Trigonal Li2Fe3BiO8 from first principles

The starting structure is Materials Project mp-755855.

VASP relaxed the atoms and the lattice in PBE+U, with PBE PAW potentials (Li_sv, O, Fe_pv, Bi), a 520 eV cutoff, Gaussian smearing of 0.05 eV, U = 5.3 eV on Fe d and 4×4×4 k-points along the computed cell's own vectors. r2SCAN was run once at that geometry, with no U, from the same starting spins. The spins are collinear and spin–orbit coupling is left out, so no moment has an orbital part. An atom's moment is the part within a sphere round it, so the atoms' moments needn't add up to the cell's. In a test, such moments on V to Ni lay typically 0.2 to 0.4 μB from measured ordered moments. In a test, a search of spin orders like the one below ended with antiparallel spins for three in four known antiferromagnets, and with parallel ones for seven in eight ferromagnets.

Computing times, on virtual CPUs of a shared server
Method | k-points | Work | Runs | Total CPU time
PBE+U (VASP) | 4×4×4 | 1 cell of 28 atoms, relaxed | 6 | 2.4 h
r2SCAN (VASP) | 4×4×4 | 1 cell of 28 atoms, fixed geometry | 1 | 79 min
A total includes any relaxation, mostly from another method's geometry, and further runs for band edges, spin states, other properties or references, whose cells and meshes can differ.

The PBE+U formation energy is against the pure elements, each relaxed by the same method but with no U on Fe. It includes the fitted corrections of Wang et al. (2021) that the Materials Project uses: −0.687 eV for each O and −2.256 eV for each Fe. In a test on known compounds, such values lay typically 0.05 eV per atom from measured enthalpies, and over 0.18 in one case of ten. It doesn't show whether the crystal is stable against other compounds.

The crystal is trigonal (R-3m). Its 28-atom cell in extended XYZ format, in Å:
28
Lattice="-3.0318 -5.2512 0 -3.0318 5.2512 0 0 -3.5008 -10.3718" pbc="T T T"
Li -3.032 1.75 -0.569
Li -3.032 1.75 -4.617
Li -3.032 -5.251 -5.755
Li -3.032 -5.251 -9.803
O -3.032 1.75 -6.742
O -3.032 -1.75 -8.815
O -1.421 0.821 -1.381
O -3.032 3.61 -1.381
O -4.642 0.821 -1.381
O -4.453 -2.571 -3.805
O -3.032 -0.109 -3.805
O -1.61 -2.571 -3.805
O -3.032 -1.75 -1.557
O -3.032 -5.251 -3.629
O -4.453 -0.93 -6.567
O -3.032 -3.392 -6.567
O -1.61 -0.93 -6.567
O -1.421 -4.321 -8.991
O -3.032 -7.111 -8.991
O -4.642 -4.321 -8.991
Fe -3.032 0 -7.779
Fe -1.516 -2.626 -7.779
Fe -4.548 -2.626 -7.779
Fe -3.032 -3.501 -2.593
Fe -4.548 -0.875 -2.593
Fe -1.516 -0.875 -2.593
Bi 0 0 0
Bi -3.032 -1.75 -5.186

Spin moments in μB, in the same order of atoms:
PBE+U: 0.00 0.00 0.00 0.00 0.31 0.31 −0.15 −0.15 −0.15 −0.15 −0.15 −0.15 −0.31 −0.31 0.15 0.15 0.15 0.15 0.15 0.15 4.30 4.30 4.30 −4.30 −4.30 −4.30 0.00 0.00
r2SCAN: 0.00 0.00 0.00 0.00 0.39 0.39 −0.19 −0.19 −0.19 −0.19 −0.19 −0.19 −0.39 −0.39 0.19 0.19 0.19 0.19 0.19 0.19 4.14 4.14 4.14 −4.14 −4.14 −4.14 0.00 0.00

Property | Method and value
Net spin moment of the 28-atom cell | PBE+U gives 0.00 μB, r2SCAN gives 0.00 μB
Formation energy | PBE+U gives −1.748 eV/atom
Volume | PBE+U gives 11.79 Å³ per atom

In PBE+U the state given has antiparallel spins that cancel, and a gap at the computed k-points. Its spins started with sizes of 5 μB on Fe. The cell was doubled to hold this order. The crystal was first relaxed from a start with parallel spins, and two other patterns of signs were then tried at that geometry. The lower lay 5 meV per atom of Fe below the first state, so it was relaxed in its turn and is the one given. The first had parallel spins, with a net moment of 29.97 μB for this cell. So small a difference leaves the true order open. The relaxation kept the symmetry of the atoms and their starting spins. Any distortions of under 0.02 Å were then averaged out.